Relaxed structures: RuGa

In RuGa, every Ru atom was replaced by Co or Ni. Each began in the structure of RuGa, and the atoms and the lattice relaxed within its symmetry.

RuGa (Pm-3m), relaxed in LDA (SIESTA):
{"group": "Pm-3m", "cell": {"a": 2.975}, "sites": [["Ga", "1a", 0, 0, 0], ["Ru", "1b", 0.5, 0.5, 0.5]]}

NiGa (Pm-3m), held on the lattice of RuGa, spin-polarized, relaxed in PBEsol (our DFT code):
{"group": "Pm-3m", "cell": {"a": 2.989}, "sites": [["Ga", "1a", 0, 0, 0], ["Ni", "1b", 0.5, 0.5, 0.5]]}

NiGa (Pm-3m), held on the lattice of RuGa, spin-polarized, relaxed in r2SCAN (our DFT code):
{"group": "Pm-3m", "cell": {"a": 2.998}, "sites": [["Ga", "1a", 0, 0, 0], ["Ni", "1b", 0.5, 0.5, 0.5]]}

NiGa (Pm-3m), held on the lattice of RuGa, spin-polarized, relaxed in LDA (SIESTA):
{"group": "Pm-3m", "cell": {"a": 2.975}, "sites": [["Ga", "1a", 0, 0, 0], ["Ni", "1b", 0.5, 0.5, 0.5]]}
